Relaxed structures: TaVO5

In TaVO5, one Ta atom in 4 was replaced by Nb, Ru or Hf. All runs used one cell of 28 atoms, in which the atoms and the lattice relaxed.

TaVO5 (Pnma), relaxed in r2SCAN (VASP):
{"group": "Pnma", "cell": {"a": 11.915, "b": 5.559, "c": 6.985}, "sites": [["O", "4a", 0, 0, 0], ["O", "4c", 0.0773, 0.75, 0.6774], ["O", "4c", 0.2045, 0.25, 0.0272], ["O", "8d", 0.1235, 0.5001, 0.3418], ["Ta", "4c", 0.0586, 0.25, 0.1575], ["V", "4c", 0.1545, 0.75, 0.4701]]}

Nb substituting for Ta in TaVO5 (Pnma), 1 in 4, relaxed in r2SCAN (VASP):
28
Lattice="0 5.5599 0 0.0017 0 6.9846 11.9143 0 0.0029" pbc="T T T"
O 11.913 0.002 0.006
O 11.913 2.777 0.006
O 2.435 1.39 0.19
V 7.798 4.17 0.21
O 7.428 0 1.106
Nb 0.692 1.39 1.078
O 7.428 2.78 1.106
O 5.034 1.39 1.245
O 10.996 1.39 2.261
Ta 6.655 1.39 2.392
O 1.472 2.784 2.39
O 1.472 5.555 2.39
O 8.399 1.39 3.3
V 1.841 4.17 3.282
O 5.963 0.001 3.496
O 5.963 2.779 3.496
V 10.075 1.39 3.701
O 3.527 4.17 3.683
O 10.441 2.781 4.603
Ta 5.258 4.17 4.591
O 10.441 5.559 4.603
O 0.919 4.17 4.739
O 6.881 4.17 5.748
O 4.489 0.001 5.884
O 4.489 2.779 5.884
Ta 11.213 4.17 5.871
V 4.119 1.39 6.779
O 9.483 4.17 6.801

Nb substituting for Ta in TaVO5 (Pnma), 1 in 4, relaxed in PBEsol (Quantum ESPRESSO):
28
Lattice="0 5.5524 0 0.0019 0 6.9811 11.9044 0 0.0032" pbc="T T T"
O 11.903 0.003 0.007
O 11.903 2.773 0.007
O 2.439 1.388 0.201
V 7.788 4.164 0.211
O 7.427 0 1.109
Nb 0.697 1.388 1.083
O 7.427 2.776 1.109
O 5.043 1.388 1.236
O 11.003 1.388 2.27
Ta 6.654 1.388 2.388
O 1.477 2.78 2.384
O 1.477 5.548 2.384
O 8.4 1.388 3.287
V 1.836 4.164 3.277
O 5.958 0.001 3.495
O 5.958 2.776 3.495
V 10.071 1.388 3.701
O 3.517 4.164 3.689
O 10.427 2.777 4.605
Ta 5.248 4.164 4.593
O 10.427 5.552 4.605
O 0.905 4.164 4.726
O 6.862 4.164 5.754
O 4.478 0 5.878
O 4.478 2.776 5.878
Ta 11.201 4.164 5.867
V 4.119 1.388 6.775
O 9.468 4.164 6.788

Ru substituting for Ta in TaVO5 (Pnma), 1 in 4, spin-polarized, relaxed in r2SCAN (VASP):
28
Lattice="0 5.5284 0 -0.0284 0 6.9251 11.8397 0 -0.0485" pbc="T T T"
O 0.026 0.025 0.027
O 0.026 2.739 0.027
O 2.364 1.382 0.234
V 7.776 4.146 0.186
O 7.438 0.002 1.098
Ru 0.671 1.382 1.138
O 7.438 2.762 1.098
O 5.022 1.382 1.177
O 10.857 1.382 2.082
O 1.366 0.025 2.373
Ta 6.621 1.382 2.364
O 1.366 2.739 2.373
V 1.788 4.146 3.221
O 8.343 1.382 3.316
O 5.904 0.001 3.453
O 5.904 2.763 3.453
O 3.487 4.146 3.507
V 10.046 1.382 3.597
O 10.469 2.767 4.479
Ta 5.164 4.146 4.534
O 10.469 5.525 4.479
O 0.994 4.146 4.738
O 6.759 4.146 5.712
O 4.332 2.768 5.785
Ta 11.184 4.146 5.806
O 4.332 5.525 5.785
O 9.411 4.146 6.647
V 3.992 1.382 6.707

Ru substituting for Ta in TaVO5 (Pnma), 1 in 4, spin-polarized, relaxed in PBEsol (Quantum ESPRESSO):
28
Lattice="0 5.5111 0 -0.0243 0 6.9262 11.8419 0 -0.0415" pbc="T T T"
O 0.032 0.023 0.039
O 0.032 2.733 0.039
O 2.367 1.378 0.237
V 7.771 4.133 0.184
O 7.427 0.004 1.093
Ru 0.687 1.378 1.146
O 7.427 2.752 1.093
O 5.02 1.378 1.186
O 10.903 1.378 2.118
O 1.374 0.006 2.332
O 1.374 2.75 2.332
Ta 6.627 1.378 2.363
V 1.792 4.133 3.219
O 8.354 1.378 3.291
O 5.905 0.002 3.457
O 5.905 2.754 3.457
O 3.485 4.133 3.526
V 10.053 1.378 3.61
O 10.457 0.003 4.507
O 10.457 2.753 4.507
Ta 5.166 4.133 4.546
O 0.97 4.133 4.718
O 6.767 4.133 5.707
O 4.34 2.761 5.795
Ta 11.185 4.133 5.824
O 4.34 5.505 5.795
V 4.001 1.378 6.717
O 9.412 4.133 6.663

Hf substituting for Ta in TaVO5 (Pnma), 1 in 4, relaxed in r2SCAN (VASP):
28
Lattice="0 5.5842 0 0.0298 0 7.0382 11.99 0 0.051" pbc="T T T"
O 2.524 1.396 0.088
V 7.823 4.188 0.22
Hf 0.752 1.396 1.145
O 7.411 2.796 1.12
O 7.411 5.58 1.12
O 5.03 1.396 1.317
Ta 6.696 1.396 2.414
O 11.08 1.396 2.413
O 1.596 2.827 2.398
O 1.596 5.55 2.398
O 8.429 1.396 3.304
V 1.902 4.188 3.337
O 6.011 2.796 3.534
O 6.011 5.58 3.534
V 10.1 1.396 3.79
O 3.569 4.188 3.839
O 10.433 0.011 4.721
O 10.433 2.781 4.721
O 0.855 4.188 4.7
Ta 5.326 4.188 4.672
O 7.004 4.188 5.773
O 4.654 0.003 5.962
O 4.654 2.789 5.962
Ta 11.284 4.188 5.972
V 4.22 1.396 6.856
O 9.528 4.188 6.931
O 11.983 2.817 7.049
O 11.983 5.559 7.049

Hf substituting for Ta in TaVO5 (Pnma), 1 in 4, relaxed in PBEsol (Quantum ESPRESSO):
28
Lattice="0 5.5786 0 0.0304 0 7.0408 11.9902 0 0.052" pbc="T T T"
O 2.538 1.395 0.105
V 7.82 4.184 0.224
Hf 0.752 1.395 1.146
O 7.424 2.794 1.129
O 7.424 5.574 1.129
O 5.052 1.395 1.306
Ta 6.701 1.395 2.412
O 11.081 1.395 2.422
O 1.6 2.826 2.403
O 1.6 5.542 2.403
O 8.434 1.395 3.303
V 1.902 4.184 3.342
O 6.013 2.794 3.535
O 6.013 5.574 3.535
V 10.101 1.395 3.794
O 3.566 4.184 3.848
O 10.431 0.01 4.722
O 10.431 2.779 4.722
O 0.847 4.184 4.698
Ta 5.324 4.184 4.676
O 6.986 4.184 5.791
O 4.646 0.004 5.958
O 4.646 2.785 5.958
Ta 11.277 4.184 5.964
V 4.228 1.395 6.856
O 9.519 4.184 6.914
O 11.977 2.815 7.048
O 11.977 5.553 7.048
